Relaxed structures: Hg2ZnSeTe2

Hydrostatic pressure was applied to Hg2ZnSeTe2. The atoms and the lattice relaxed at each pressure.

Hg2ZnSeTe2 (Imm2), relaxed in SG4 (VASP):
{"group": "Imm2", "cell": {"a": 4.386, "b": 4.422, "c": 18.702}, "sites": [["Hg", "2a", 0, 0, 0.6712], ["Hg", "2a", 0, 0, 0.9876], ["Se", "2b", 0, 0.5, 0.9065], ["Te", "2b", 0, 0.5, 0.264], ["Te", "2b", 0, 0.5, 0.5801], ["Zn", "2a", 0, 0, 0.3406]]}

Hg2ZnSeTe2 (Imm2), at 1.5 GPa, relaxed in r2SCAN (our DFT code):
{"group": "Imm2", "cell": {"a": 4.371, "b": 4.408, "c": 18.707}, "sites": [["Hg", "2b", 0, 0.5, 0.6713], ["Hg", "2b", 0, 0.5, 0.9874], ["Se", "2a", 0, 0, 0.9062], ["Te", "2a", 0, 0, 0.2644], ["Te", "2a", 0, 0, 0.5799], ["Zn", "2b", 0, 0.5, 0.3408]]}

Hg2ZnSeTe2 (Imm2), at 1.5 GPa, relaxed in PBEsol (our DFT code):
{"group": "Imm2", "cell": {"a": 4.341, "b": 4.378, "c": 18.513}, "sites": [["Hg", "2a", 0, 0, 0.6712], ["Hg", "2a", 0, 0, 0.9874], ["Se", "2b", 0, 0.5, 0.9064], ["Te", "2b", 0, 0.5, 0.2642], ["Te", "2b", 0, 0.5, 0.58], ["Zn", "2a", 0, 0, 0.3408]]}

Hg2ZnSeTe2 (Imm2), at 3 GPa, relaxed in r2SCAN (our DFT code):
{"group": "Imm2", "cell": {"a": 4.335, "b": 4.37, "c": 18.528}, "sites": [["Hg", "2b", 0, 0.5, 0.6714], ["Hg", "2b", 0, 0.5, 0.9872], ["Se", "2a", 0, 0, 0.906], ["Te", "2a", 0, 0, 0.2646], ["Te", "2a", 0, 0, 0.5799], ["Zn", "2b", 0, 0.5, 0.3409]]}

Hg2ZnSeTe2 (Imm2), at 3 GPa, relaxed in PBEsol (our DFT code):
{"group": "Imm2", "cell": {"a": 4.304, "b": 4.343, "c": 18.345}, "sites": [["Hg", "2a", 0, 0, 0.6713], ["Hg", "2a", 0, 0, 0.9871], ["Se", "2b", 0, 0.5, 0.9063], ["Te", "2b", 0, 0.5, 0.2645], ["Te", "2b", 0, 0.5, 0.58], ["Zn", "2a", 0, 0, 0.3409]]}

Hg2ZnSeTe2 (Imm2), at 4.5 GPa, relaxed in r2SCAN (our DFT code):
{"group": "Imm2", "cell": {"a": 4.302, "b": 4.338, "c": 18.375}, "sites": [["Hg", "2b", 0, 0.5, 0.6714], ["Hg", "2b", 0, 0.5, 0.987], ["Se", "2a", 0, 0, 0.9059], ["Te", "2a", 0, 0, 0.2648], ["Te", "2a", 0, 0, 0.5799], ["Zn", "2b", 0, 0.5, 0.341]]}

Hg2ZnSeTe2 (Imm2), at 4.5 GPa, relaxed in PBEsol (our DFT code):
{"group": "Imm2", "cell": {"a": 4.271, "b": 4.312, "c": 18.192}, "sites": [["Hg", "2a", 0, 0, 0.6713], ["Hg", "2a", 0, 0, 0.9868], ["Se", "2b", 0, 0.5, 0.9061], ["Te", "2b", 0, 0.5, 0.2647], ["Te", "2b", 0, 0.5, 0.58], ["Zn", "2a", 0, 0, 0.341]]}

Hg2ZnSeTe2 (Imm2), at 6 GPa, relaxed in r2SCAN (our DFT code):
{"group": "Imm2", "cell": {"a": 4.271, "b": 4.309, "c": 18.238}, "sites": [["Hg", "2a", 0, 0, 0.6715], ["Hg", "2a", 0, 0, 0.9868], ["Se", "2b", 0, 0.5, 0.9058], ["Te", "2b", 0, 0.5, 0.265], ["Te", "2b", 0, 0.5, 0.5799], ["Zn", "2a", 0, 0, 0.3411]]}

Hg2ZnSeTe2 (Imm2), at 6 GPa, relaxed in PBEsol (our DFT code):
{"group": "Imm2", "cell": {"a": 4.242, "b": 4.285, "c": 18.053}, "sites": [["Hg", "2a", 0, 0, 0.6714], ["Hg", "2a", 0, 0, 0.9866], ["Se", "2b", 0, 0.5, 0.906], ["Te", "2b", 0, 0.5, 0.265], ["Te", "2b", 0, 0.5, 0.58], ["Zn", "2a", 0, 0, 0.3411]]}

Hg2ZnSeTe2 (Imm2), at 6 GPa, relaxed in SG4 (VASP):
{"group": "Imm2", "cell": {"a": 4.247, "b": 4.294, "c": 18.012}, "sites": [["Hg", "2b", 0, 0.5, 0.6714], ["Hg", "2b", 0, 0.5, 0.9865], ["Se", "2a", 0, 0, 0.9057], ["Te", "2a", 0, 0, 0.2652], ["Te", "2a", 0, 0, 0.58], ["Zn", "2b", 0, 0.5, 0.3412]]}
